Crystal record: RbSrSbCl6 (P312)

This crystal was modelled from RbCaSbI6 (P312) by replacing I by Cl, then replacing Ca by Sr.

We optimised the atoms and lattice with plane-wave HSE06 in our DFT code, keeping the symmetry. For comparison we relaxed it with r2SCAN (our DFT code), the machine-learned potential PET-OMAD-S+D3(BJ) and r2SCAN+rVV10 (our DFT code).

Computing times, on virtual CPUs of a shared AMD EPYC server
Method | k-points | One run
HSE06 (our DFT code) | 4×4×3 | 70 s on 2 CPUs
r2SCAN (our DFT code) | 4×4×3 | 40 s on 1 CPU
r2SCAN+rVV10 (our DFT code) | 4×4×3 | 30 s on 1 CPU
MS-B86bl (VASP) | 4×4×3 | not given
r2SCAN0 (our DFT code) | 3×3×3 | 77 s on 2 CPUs
HSE06+BSE (VASP) | 4×4×3 | not given
PET-OMAD-S+D3(BJ) | n/a | under 1 s on 1 CPU
One run is the wall time to compute the 9-atom cell from scratch, at fixed geometry with those k-points, plus any analysis of its bands, orbitals and charges, which differs between methods. Semilocal runs correct the energies, forces and stresses of r2SCAN0 (our DFT code) for a coarse k-mesh, and a single run's time leaves them out. The time of a method with +BSE in its name includes its semilocal bands and screening, but not the run whose gap it borrows.

Spin-orbit coupling is left out of the properties listed below, though the crystal holds Sb.

The crystal is trigonal (P312). Its primitive cell in extended XYZ format, in Å:
9
Lattice="-3.6616 -6.3421 0 7.3233 0 0 0 0 7.096" pbc="T T T"
Sr 3.662 -2.114 3.548
Rb 0 0 0
Sb 0 -4.228 3.548
Cl -1.217 -2.409 5.073
Cl -0.967 -6.191 5.073
Cl 2.183 -4.084 5.073
Cl 0.967 -6.191 2.023
Cl -2.183 -4.084 2.023
Cl 1.217 -2.409 2.023

Rb has 6 Cl at 3.37 Å; Sr has 6 Cl at 2.90 Å; Sb has 6 Cl at 2.67 Å.

Property | HSE06 | r2SCAN | PET-OMAD-S+D3(BJ) | r2SCAN+rVV10
Band gap (eV) | 4.47 | 3.89 | n/a | 3.79
Formation energy (eV/atom) | −1.764 | −1.892 | −1.768 | −1.934
Volume per atom (Å³) | 36.62 | 35.69 | 32.27 | 34.02
Bulk modulus (GPa) | n/a | n/a | 16 | n/a
Harmonic-mean electron mass (m_e) | n/a | 1.249 | n/a | 1.052
Shear modulus (GPa) | n/a | n/a | 4 | n/a

In HSE06 the gap is nearly direct. MS-B86bl in the program VASP disagrees on the harmonic-mean electron mass, giving 1.859 m_e. Excitons were added by the Bethe-Salpeter equation (HSE06+BSE, in VASP), on PBEsol bands moved rigidly to the gap of HSE06. In tests, such excitons' binding energies lay up to 35% above those of published calculations. The ions are held still. In a polar crystal their screening weakens the real binding, at times severalfold if it is well under 1 eV. The equation's k-mesh and limited bands can put its refractive index 5% off, or 10% near the absorption edge. HSE06's gap is often 1 to 3 eV too narrow in a wide-gap crystal, and about 1 eV in a thin film, which puts the excitons too low by as much, and an index up to 15% too high. In HSE06+BSE, the lowest direct exciton's binding energy is 1.27 eV, the lowest bright exciton's energy is 3.20 eV and the mean refractive index at 589 nm is 1.98. The binding energy counts from the smallest direct gap, and that exciton is bright.

At 0 K, HSE06 finds no imaginary vibration at the zone centre, though PBEsol in our DFT code finds a vibration that is very soft or unstable.